Relaxed structures: LaYO3

In LaYO3, every La atom was replaced by Ga, In or Lu. Each began in the structure of LaYO3, and the atoms and the lattice relaxed within its symmetry.

GaYO3 (P3m1), relaxed in PBEsol (VASP):
{"group": "P3m1", "cell": {"a": 3.383, "c": 6.232}, "sites": [["Ga", "1c", "2/3", "1/3", 0.3214], ["O", "1a", 0, 0, 0.2753], ["O", "1b", "1/3", "2/3", 0.9682], ["O", "1c", "2/3", "1/3", 0.6171], ["Y", "1a", 0, 0, 0.8181]]}
